Relaxed structures: Li4ZrO4

The amount of N in Li4ZrO4 was varied, by putting it in place of one O atom (site 1 of 2) in cells of 36 and 18 atoms. In each cell the atoms and the lattice relaxed.

N substituting for O (site 1 of 2) in Li4ZrO4 (Cmcm), 6.25% N, spin-polarized, relaxed in PBEsol (VASP):
36
Lattice="0 7.3772 -0.0355 0 0.0395 -8.2257 -6.3456 -3.7083 4.1306" pbc="T T T"
O -0.086 1.549 -8.165
Li -1.615 1.953 -7.034
Li -0.017 0.029 -6.913
O -1.653 3.871 -6.506
O -1.602 0.139 -5.821
Li -0.015 3.712 -5.452
Li -3.159 3.723 -5.297
Li -1.613 5.612 -5.3
O -0.092 5.19 -4.152
Zr -4.759 -1.119 -4.13
Zr -1.565 1.136 -4.11
O -6.296 2.198 -4.111
O -3.223 2.198 -4.111
O -3.087 5.218 -4.07
Li -4.759 1.812 -2.977
Li -0.008 3.702 -2.863
Li -1.558 5.621 -2.939
Li -3.156 3.698 -2.817
O -4.759 -0.09 -2.433
O -1.52 0.163 -2.375
O -4.759 3.541 -1.772
O -1.571 3.808 -1.725
Li -3.158 0.003 -1.322
Li -4.759 -1.931 -1.197
Li -0.014 0.015 -1.167
Li -1.56 1.903 -1.17
O -6.287 -1.469 -0.051
O -3.232 -1.469 -0.051
Zr -4.759 2.504 -0.08
O -3.081 1.481 -0.021
Zr -1.608 4.805 -0.015
Li -4.759 -1.845 1.122
Li -3.165 -0.006 1.268
N -4.759 3.595 1.67
O -4.759 -0.169 2.373
Li -4.759 1.75 2.912

N substituting for O (site 1 of 2) in Li4ZrO4 (Cmcm), 12.5% N, spin-polarized, relaxed in PBEsol (VASP):
18
Lattice="0 -3.676 -4.1119 0 3.7369 -4.167 6.3363 0 0" pbc="T T T"
Li 3.19 0.049 -6.974
Li 6.315 0.049 -6.974
O 1.584 -0.133 -5.919
O 4.752 0.146 -5.84
Li 1.584 1.787 -5.379
Li 4.752 -1.755 -5.285
Zr 1.584 -1.177 -4.227
O 0.04 2.249 -4.189
O 3.128 2.249 -4.189
O 3.273 -2.177 -4.079
O 6.231 -2.177 -4.079
Zr 4.752 1.146 -4.131
Li 1.584 1.881 -3.059
Li 4.752 -1.739 -2.901
N 1.584 -0.065 -2.48
O 4.752 0.187 -2.38
Li 3.202 0.014 -1.213
Li 6.302 0.014 -1.213
